Relaxed structures: Sc2Te

One point defect at a time was put into Sc2Te: Sc-on-Te antisite; H interstitial. The perfect cell has 30 atoms. Its lattice was held, and the atoms relaxed.

Sc2Te (I4/mmm), relaxed in r2SCAN+D3(BJ)-ATM+SOC:
{"group": "I4/mmm", "cell": {"a": 4.085, "c": 16.013}, "sites": [["Sc", "4c", 0, 0.5, 0], ["Sc", "4e", 0, 0, 0.1798], ["Te", "4e", 0, 0, 0.362]]}

A neutral Sc-on-Te antisite in Sc2Te (I4/mmm), 30-atom cell, relaxed in r2SCAN:
{"group": "I4", "cell": {"a": 9.195, "c": 16.071}, "sites": [["Sc", "2a", 0, 0, 0.0228], ["Sc", "2a", 0, 0, 0.3785], ["Sc", "2a", 0, 0, 0.841], ["Sc", "4b", 0, 0.5, 0.1989], ["Sc", "8c", 0.0989, 0.1992, 0.7034], ["Sc", "8c", 0.0997, 0.1994, 0.1985], ["Sc", "8c", 0.1016, 0.6986, 0.5199], ["Sc", "8c", 0.102, 0.6933, 0.8783], ["Te", "2a", 0, 0, 0.5613], ["Te", "8c", 0.1004, 0.702, 0.337], ["Te", "8c", 0.1006, 0.6976, 0.0625]]}

A neutral Sc-on-Te antisite in Sc2Te (I4/mmm), 30-atom cell, relaxed in PBEsol:
{"group": "I4", "cell": {"a": 9.08, "c": 15.915}, "sites": [["Sc", "2a", 0, 0, 0.0229], ["Sc", "2a", 0, 0, 0.3788], ["Sc", "2a", 0, 0, 0.8403], ["Sc", "4b", 0, 0.5, 0.1997], ["Sc", "8c", 0.0993, 0.1999, 0.702], ["Sc", "8c", 0.0997, 0.1997, 0.1987], ["Sc", "8c", 0.1018, 0.699, 0.5201], ["Sc", "8c", 0.1018, 0.6922, 0.8786], ["Te", "2a", 0, 0, 0.5616], ["Te", "8c", 0.1003, 0.6977, 0.0627], ["Te", "8c", 0.1021, 0.702, 0.3372]]}

A neutral Sc-on-Te antisite in Sc2Te (I4/mmm), 30-atom cell, relaxed in r2SCAN+D3(BJ)-ATM+SOC:
{"group": "I4", "cell": {"a": 9.135, "c": 16.013}, "sites": [["Sc", "2a", 0, 0, 0.0224], ["Sc", "2a", 0, 0, 0.3788], ["Sc", "2a", 0, 0, 0.8408], ["Sc", "4b", 0, 0.5, 0.1991], ["Sc", "8c", 0.0991, 0.1993, 0.7027], ["Sc", "8c", 0.0997, 0.1994, 0.1986], ["Sc", "8c", 0.1016, 0.6988, 0.5199], ["Sc", "8c", 0.1018, 0.6933, 0.8787], ["Te", "2a", 0, 0, 0.5613], ["Te", "8c", 0.1005, 0.6976, 0.0625], ["Te", "8c", 0.1009, 0.7019, 0.3372]]}

A neutral H interstitial in Sc2Te (I4/mmm), 30-atom cell, relaxed in r2SCAN:
{"group": "I4", "cell": {"a": 9.195, "c": 16.071}, "sites": [["H", "2a", 0, 0, 0.7509], ["Sc", "2a", 0, 0, 0.6162], ["Sc", "2a", 0, 0, 0.9768], ["Sc", "4b", 0, 0.5, 0.2958], ["Sc", "8c", 0.0999, 0.7005, 0.4752], ["Sc", "8c", 0.1, 0.2, 0.7951], ["Sc", "8c", 0.1006, 0.7004, 0.1162], ["Sc", "8c", 0.1006, 0.2, 0.2958], ["Te", "2a", 0, 0, 0.1582], ["Te", "2a", 0, 0, 0.4332], ["Te", "8c", 0.0999, 0.7004, 0.9334], ["Te", "8c", 0.1003, 0.6986, 0.6577]]}

A neutral H interstitial in Sc2Te (I4/mmm), 30-atom cell, relaxed in PBEsol:
{"group": "I4", "cell": {"a": 9.08, "c": 15.915}, "sites": [["H", "2a", 0, 0, 0.7521], ["Sc", "2a", 0, 0, 0.6167], ["Sc", "2a", 0, 0, 0.9766], ["Sc", "4b", 0, 0.5, 0.2957], ["Sc", "8c", 0.1, 0.7003, 0.4751], ["Sc", "8c", 0.1, 0.2001, 0.2958], ["Sc", "8c", 0.1004, 0.2003, 0.795], ["Sc", "8c", 0.1007, 0.7005, 0.1161], ["Te", "2a", 0, 0, 0.1584], ["Te", "2a", 0, 0, 0.4333], ["Te", "8c", 0.0998, 0.7004, 0.9331], ["Te", "8c", 0.1003, 0.6985, 0.6578]]}

A neutral H interstitial in Sc2Te (I4/mmm), 30-atom cell, relaxed in r2SCAN+D3(BJ)-ATM+SOC:
{"group": "I4", "cell": {"a": 9.135, "c": 16.013}, "sites": [["H", "2a", 0, 0, 0.7509], ["Sc", "2a", 0, 0, 0.6159], ["Sc", "2a", 0, 0, 0.977], ["Sc", "4b", 0, 0.5, 0.2958], ["Sc", "8c", 0.0999, 0.7004, 0.4754], ["Sc", "8c", 0.1001, 0.2002, 0.7952], ["Sc", "8c", 0.1004, 0.2001, 0.2958], ["Sc", "8c", 0.1006, 0.7004, 0.1159], ["Te", "2a", 0, 0, 0.1582], ["Te", "2a", 0, 0, 0.4333], ["Te", "8c", 0.0998, 0.7004, 0.9335], ["Te", "8c", 0.1003, 0.6986, 0.6576]]}
